Relaxed structures: W2TiSi2C5

In W2TiSi2C5, one C atom in 20 (site 3 of 5) was replaced by B, N or Ge. All runs used one cell of 40 atoms, in which the atoms and the lattice relaxed.

W2TiSi2C5 (R3m), relaxed in r2SCAN:
{"group": "R3m", "cell": {"a": 3.15, "c": 41.491}, "sites": [["C", "3a", 0, 0, 0.0006], ["C", "3a", 0, 0, 0.1307], ["C", "3a", 0, 0, 0.4038], ["C", "3a", 0, 0, 0.5971], ["C", "3a", 0, 0, 0.8706], ["Si", "3a", 0, 0, 0.4507], ["Si", "3a", 0, 0, 0.918], ["Ti", "3a", 0, 0, 0.6484], ["W", "3a", 0, 0, 0.0481], ["W", "3a", 0, 0, 0.182]]}

W2TiSi2C5 (R3m), relaxed in PBEsol:
{"group": "R3m", "cell": {"a": 3.134, "c": 41.459}, "sites": [["C", "3a", 0, 0, 0.1293], ["C", "3a", 0, 0, 0.4028], ["C", "3a", 0, 0, 0.5962], ["C", "3a", 0, 0, 0.869], ["C", "3a", 0, 0, 0.9994], ["Si", "3a", 0, 0, 0.0819], ["Si", "3a", 0, 0, 0.5494], ["Ti", "3a", 0, 0, 0.3519], ["W", "3a", 0, 0, 0.8182], ["W", "3a", 0, 0, 0.952]]}

W2TiSi2C5 (R3m), relaxed in HSE06:
{"group": "R3m", "cell": {"a": 3.14, "c": 41.365}, "sites": [["C", "3a", 0, 0, 0.0003], ["C", "3a", 0, 0, 0.1307], ["C", "3a", 0, 0, 0.4036], ["C", "3a", 0, 0, 0.5974], ["C", "3a", 0, 0, 0.8706], ["Si", "3a", 0, 0, 0.4507], ["Si", "3a", 0, 0, 0.9182], ["Ti", "3a", 0, 0, 0.6486], ["W", "3a", 0, 0, 0.0479], ["W", "3a", 0, 0, 0.182]]}

W2TiSi2C5 (R3m), relaxed in HISS:
{"group": "R3m", "cell": {"a": 3.132, "c": 41.151}, "sites": [["C", "3a", 0, 0, 0.0002], ["C", "3a", 0, 0, 0.1305], ["C", "3a", 0, 0, 0.4034], ["C", "3a", 0, 0, 0.5975], ["C", "3a", 0, 0, 0.8706], ["Si", "3a", 0, 0, 0.4508], ["Si", "3a", 0, 0, 0.9183], ["Ti", "3a", 0, 0, 0.6488], ["W", "3a", 0, 0, 0.0478], ["W", "3a", 0, 0, 0.1821]]}

B substituting for C (site 3 of 5) in W2TiSi2C5 (R3m), 1 in 20, relaxed in r2SCAN:
{"group": "R3m", "cell": {"a": 6.311, "c": 41.617}, "sites": [["B", "3a", 0, 0, 0.0976], ["C", "3a", 0, 0, 0.3686], ["C", "3a", 0, 0, 0.499], ["C", "3a", 0, 0, 0.6294], ["C", "3a", 0, 0, 0.9032], ["C", "9b", 0.0017, 0.5008, 0.3686], ["C", "9b", 0.0046, 0.5023, 0.0957], ["C", "9b", 0.1667, 0.3334, 0.9627], ["C", "9b", 0.1668, 0.3336, 0.2363], ["C", "9b", 0.167, 0.3341, 0.8335], ["Si", "3a", 0, 0, 0.0485], ["Si", "3a", 0, 0, 0.582], ["Si", "9b", 0.001, 0.5005, 0.0493], ["Si", "9b", 0.1668, 0.3335, 0.9153], ["Ti", "3a", 0, 0, 0.852], ["Ti", "9b", 0.168, 0.336, 0.1849], ["W", "3a", 0, 0, 0.3177], ["W", "3a", 0, 0, 0.4512], ["W", "9b", 0.0003, 0.5001, 0.3178], ["W", "9b", 0.0122, 0.5061, 0.4527]]}

B substituting for C (site 3 of 5) in W2TiSi2C5 (R3m), 1 in 20, relaxed in PBEsol:
{"group": "R3m", "cell": {"a": 6.278, "c": 41.582}, "sites": [["B", "3a", 0, 0, 0.0975], ["C", "3a", 0, 0, 0.3683], ["C", "3a", 0, 0, 0.4992], ["C", "3a", 0, 0, 0.6292], ["C", "3a", 0, 0, 0.903], ["C", "9b", 0.0002, 0.5001, 0.6292], ["C", "9b", 0.0017, 0.5009, 0.3684], ["C", "9b", 0.0055, 0.5027, 0.0957], ["C", "9b", 0.1667, 0.3335, 0.2362], ["C", "9b", 0.1673, 0.3346, 0.8336], ["Si", "3a", 0, 0, 0.0483], ["Si", "3a", 0, 0, 0.5818], ["Si", "9b", 0.0011, 0.5006, 0.0492], ["Si", "9b", 0.1667, 0.3335, 0.9152], ["Ti", "3a", 0, 0, 0.8523], ["Ti", "9b", 0.168, 0.3361, 0.1853], ["W", "3a", 0, 0, 0.3178], ["W", "3a", 0, 0, 0.4515], ["W", "9b", 0.0005, 0.5003, 0.3179], ["W", "9b", 0.0137, 0.5069, 0.4529]]}

B substituting for C (site 3 of 5) in W2TiSi2C5 (R3m), 1 in 20, relaxed in HSE06:
{"group": "R3m", "cell": {"a": 6.293, "c": 41.48}, "sites": [["B", "3a", 0, 0, 0.0981], ["C", "3a", 0, 0, 0.3686], ["C", "3a", 0, 0, 0.4992], ["C", "3a", 0, 0, 0.6296], ["C", "3a", 0, 0, 0.9028], ["C", "9b", 0.0015, 0.5008, 0.3687], ["C", "9b", 0.0056, 0.5028, 0.0959], ["C", "9b", 0.1667, 0.3334, 0.9627], ["C", "9b", 0.1668, 0.3337, 0.2361], ["C", "9b", 0.1673, 0.3346, 0.8338], ["Si", "3a", 0, 0, 0.0485], ["Si", "3a", 0, 0, 0.5818], ["Si", "9b", 0.0012, 0.5006, 0.0491], ["Si", "9b", 0.1667, 0.3335, 0.9151], ["Ti", "3a", 0, 0, 0.8518], ["Ti", "9b", 0.1683, 0.3365, 0.1848], ["W", "3a", 0, 0, 0.3176], ["W", "3a", 0, 0, 0.4513], ["W", "9b", 0.0137, 0.5068, 0.453], ["W", "9b", 0.1668, 0.3336, 0.6511]]}

N substituting for C (site 3 of 5) in W2TiSi2C5 (R3m), 1 in 20, relaxed in r2SCAN:
{"group": "R3m", "cell": {"a": 6.285, "c": 41.477}, "sites": [["C", "3a", 0, 0, 0.0973], ["C", "3a", 0, 0, 0.3704], ["C", "3a", 0, 0, 0.5005], ["C", "3a", 0, 0, 0.6306], ["C", "9b", 0.0001, 0.5001, 0.0971], ["C", "9b", 0.0005, 0.5002, 0.3707], ["C", "9b", 0.0006, 0.5003, 0.6302], ["C", "9b", 0.0006, 0.5003, 0.5009], ["C", "9b", 0.167, 0.334, 0.2372], ["N", "3a", 0, 0, 0.9056], ["Si", "3a", 0, 0, 0.4178], ["Si", "3a", 0, 0, 0.9509], ["Si", "9b", 0.1667, 0.3335, 0.284], ["Si", "9b", 0.1668, 0.3336, 0.7513], ["Ti", "3a", 0, 0, 0.1488], ["Ti", "9b", 0.0001, 0.5, 0.1483], ["W", "3a", 0, 0, 0.5481], ["W", "3a", 0, 0, 0.6818], ["W", "9b", 0.0012, 0.5006, 0.5481], ["W", "9b", 0.0015, 0.5007, 0.6817]]}

N substituting for C (site 3 of 5) in W2TiSi2C5 (R3m), 1 in 20, relaxed in PBEsol:
{"group": "R3m", "cell": {"a": 6.253, "c": 41.449}, "sites": [["C", "3a", 0, 0, 0.3695], ["C", "3a", 0, 0, 0.4995], ["C", "3a", 0, 0, 0.6302], ["C", "3a", 0, 0, 0.9025], ["C", "9b", 0.0008, 0.5004, 0.3694], ["C", "9b", 0.1668, 0.3335, 0.8326], ["C", "9b", 0.1671, 0.3341, 0.2362], ["C", "9b", 0.1678, 0.3355, 0.4297], ["C", "9b", 0.1688, 0.3376, 0.9622], ["N", "3a", 0, 0, 0.0937], ["Si", "3a", 0, 0, 0.0485], ["Si", "3a", 0, 0, 0.5824], ["Si", "9b", 0, 0.5, 0.5818], ["Si", "9b", 0.1667, 0.3334, 0.3829], ["Ti", "3a", 0, 0, 0.8516], ["Ti", "9b", 0.0003, 0.5002, 0.852], ["W", "3a", 0, 0, 0.3185], ["W", "3a", 0, 0, 0.4521], ["W", "9b", 0.1697, 0.3394, 0.6517], ["W", "9b", 0.1697, 0.3395, 0.7853]]}

N substituting for C (site 3 of 5) in W2TiSi2C5 (R3m), 1 in 20, relaxed in HSE06:
{"group": "R3m", "cell": {"a": 6.265, "c": 41.361}, "sites": [["C", "3a", 0, 0, 0.3697], ["C", "3a", 0, 0, 0.4998], ["C", "3a", 0, 0, 0.6299], ["C", "3a", 0, 0, 0.9023], ["C", "9b", 0.0002, 0.5001, 0.3697], ["C", "9b", 0.1668, 0.3336, 0.8328], ["C", "9b", 0.1669, 0.3338, 0.2359], ["C", "9b", 0.1671, 0.3342, 0.4299], ["C", "9b", 0.1677, 0.3355, 0.9625], ["N", "3a", 0, 0, 0.0941], ["Si", "3a", 0, 0, 0.0487], ["Si", "3a", 0, 0, 0.5821], ["Si", "9b", 0.0001, 0.5001, 0.5818], ["Si", "9b", 0.1667, 0.3334, 0.3827], ["Ti", "3a", 0, 0, 0.8511], ["Ti", "9b", 0.0006, 0.5003, 0.8516], ["W", "3a", 0, 0, 0.3183], ["W", "3a", 0, 0, 0.4522], ["W", "9b", 0.1685, 0.3369, 0.6515], ["W", "9b", 0.1688, 0.3376, 0.7854]]}

Ge substituting for C (site 3 of 5) in W2TiSi2C5 (R3m), 1 in 20, relaxed in r2SCAN:
{"group": "R3m", "cell": {"a": 6.357, "c": 41.956}, "sites": [["C", "3a", 0, 0, 0.3683], ["C", "3a", 0, 0, 0.4969], ["C", "3a", 0, 0, 0.6307], ["C", "3a", 0, 0, 0.9035], ["C", "9b", 0.008, 0.504, 0.0955], ["C", "9b", 0.015, 0.5075, 0.3674], ["C", "9b", 0.1681, 0.3363, 0.2367], ["C", "9b", 0.1708, 0.3417, 0.8369], ["C", "9b", 0.1736, 0.3472, 0.9617], ["Ge", "3a", 0, 0, 0.0941], ["Si", "3a", 0, 0, 0.0343], ["Si", "3a", 0, 0, 0.5839], ["Si", "9b", 0.0027, 0.5014, 0.0495], ["Si", "9b", 0.1674, 0.3348, 0.9152], ["Ti", "3a", 0, 0, 0.8525], ["Ti", "9b", 0.1705, 0.341, 0.186], ["W", "3a", 0, 0, 0.3175], ["W", "3a", 0, 0, 0.4492], ["W", "9b", 0.0553, 0.5276, 0.4567], ["W", "9b", 0.1758, 0.3515, 0.6507]]}

Ge substituting for C (site 3 of 5) in W2TiSi2C5 (R3m), 1 in 20, relaxed in PBEsol:
{"group": "R3m", "cell": {"a": 6.316, "c": 41.961}, "sites": [["C", "3a", 0, 0, 0.0969], ["C", "3a", 0, 0, 0.3696], ["C", "3a", 0, 0, 0.5026], ["C", "3a", 0, 0, 0.6318], ["C", "9b", 0.0027, 0.5014, 0.0966], ["C", "9b", 0.0102, 0.5051, 0.4963], ["C", "9b", 0.0128, 0.5064, 0.3718], ["C", "9b", 0.1704, 0.3407, 0.2378], ["C", "9b", 0.1742, 0.3483, 0.966], ["Ge", "3a", 0, 0, 0.907], ["Si", "3a", 0, 0, 0.4164], ["Si", "3a", 0, 0, 0.9664], ["Si", "9b", 0.0008, 0.5004, 0.4183], ["Si", "9b", 0.1684, 0.3368, 0.2837], ["Ti", "3a", 0, 0, 0.1477], ["Ti", "9b", 0.0083, 0.5041, 0.1469], ["W", "3a", 0, 0, 0.55], ["W", "3a", 0, 0, 0.6823], ["W", "9b", 0.015, 0.5075, 0.6826], ["W", "9b", 0.1933, 0.3866, 0.8763]]}

Ge substituting for C (site 3 of 5) in W2TiSi2C5 (R3m), 1 in 20, relaxed in HSE06:
{"group": "R3m", "cell": {"a": 6.34, "c": 41.815}, "sites": [["C", "3a", 0, 0, 0.3684], ["C", "3a", 0, 0, 0.4968], ["C", "3a", 0, 0, 0.6309], ["C", "3a", 0, 0, 0.9033], ["C", "9b", 0.0069, 0.5034, 0.096], ["C", "9b", 0.0156, 0.5078, 0.3674], ["C", "9b", 0.1683, 0.3367, 0.2364], ["C", "9b", 0.171, 0.342, 0.8372], ["C", "9b", 0.1745, 0.3489, 0.9616], ["Ge", "3a", 0, 0, 0.0939], ["Si", "3a", 0, 0, 0.0335], ["Si", "3a", 0, 0, 0.584], ["Si", "9b", 0.0029, 0.5014, 0.0496], ["Si", "9b", 0.1677, 0.3353, 0.9149], ["Ti", "3a", 0, 0, 0.8525], ["Ti", "9b", 0.1706, 0.3412, 0.1859], ["W", "3a", 0, 0, 0.3176], ["W", "3a", 0, 0, 0.4489], ["W", "9b", 0.0545, 0.5272, 0.457], ["W", "9b", 0.177, 0.354, 0.6507]]}

Ge substituting for C (site 3 of 5) in W2TiSi2C5 (R3m), 1 in 20, relaxed in HISS:
{"group": "R3m", "cell": {"a": 6.326, "c": 41.609}, "sites": [["C", "3a", 0, 0, 0.3684], ["C", "3a", 0, 0, 0.4968], ["C", "3a", 0, 0, 0.6312], ["C", "3a", 0, 0, 0.9034], ["C", "9b", 0.0069, 0.5035, 0.0961], ["C", "9b", 0.0155, 0.5077, 0.3676], ["C", "9b", 0.1685, 0.337, 0.2363], ["C", "9b", 0.1705, 0.3411, 0.8373], ["C", "9b", 0.1747, 0.3494, 0.9615], ["Ge", "3a", 0, 0, 0.0941], ["Si", "3a", 0, 0, 0.0334], ["Si", "3a", 0, 0, 0.5843], ["Si", "9b", 0.0025, 0.5013, 0.0495], ["Si", "9b", 0.168, 0.336, 0.9148], ["Ti", "3a", 0, 0, 0.8527], ["Ti", "9b", 0.1705, 0.341, 0.1857], ["W", "3a", 0, 0, 0.3174], ["W", "3a", 0, 0, 0.4487], ["W", "9b", 0.0542, 0.5271, 0.4569], ["W", "9b", 0.1784, 0.3569, 0.6507]]}
